Relaxed structures: SnS

Films of SnS with (010) faces were cut to different thicknesses. Each has the bulk's composition, and bare surfaces. The in-plane lattice was held at the bulk's, and all atoms relaxed.

SnS (Pnma), relaxed in PBE (GPAW):
{"group": "Pnma", "cell": {"a": 11.414, "b": 4.015, "c": 4.443}, "sites": [["S", "4c", 0.15, 0.75, 0.5217], ["Sn", "4c", 0.1212, 0.25, 0.1285]]}

The (010) surface of SnS (Pnma), 4.0 Å film, relaxed in PBE (GPAW):
8
Lattice="4.4444 0 0 0 11.4126 0 0 0 15.0119" pbc="T T F"
S 2.222 1.692 6.61
S 0 7.398 6.61
Sn 2.222 4.235 6.868
Sn 0 9.942 6.868
Sn 0 1.471 8.143
Sn 2.222 7.177 8.143
S 0 4.014 8.402
S 2.222 9.721 8.402

The (010) surface of SnS (Pnma), 6.0 Å film, relaxed in PBE (GPAW):
12
Lattice="4.4444 0 0 0 11.4126 0 0 0 17.0237" pbc="T T F"
S 2.235 1.75 6.612
S 4.432 7.456 6.612
Sn 2.272 4.173 6.672
Sn 4.394 9.879 6.672
Sn 0.349 1.463 8.512
S 0.072 4.126 8.512
Sn 1.873 7.17 8.512
S 2.15 9.832 8.512
S 2.235 1.75 10.411
Sn 2.272 4.173 10.351
S 4.432 7.456 10.411
Sn 4.394 9.879 10.351

The (010) surface of SnS (Pnma), 8.0 Å film, relaxed in PBE (GPAW):
16
Lattice="4.4444 0 0 0 11.4126 0 0 0 19.0356" pbc="T T F"
S 2.224 1.629 6.56
S 4.443 7.335 6.56
Sn 2.224 4.14 6.766
Sn 4.443 9.847 6.766
Sn 0.003 1.396 8.178
Sn 2.219 7.102 8.178
S 0.001 3.99 8.377
S 2.221 9.696 8.377
S 2.223 1.716 10.658
S 4.444 7.423 10.658
Sn 2.225 4.311 10.857
Sn 4.441 10.017 10.857
Sn 0.002 1.566 12.27
Sn 2.22 7.272 12.27
S 0.001 4.077 12.475
S 2.221 9.784 12.475
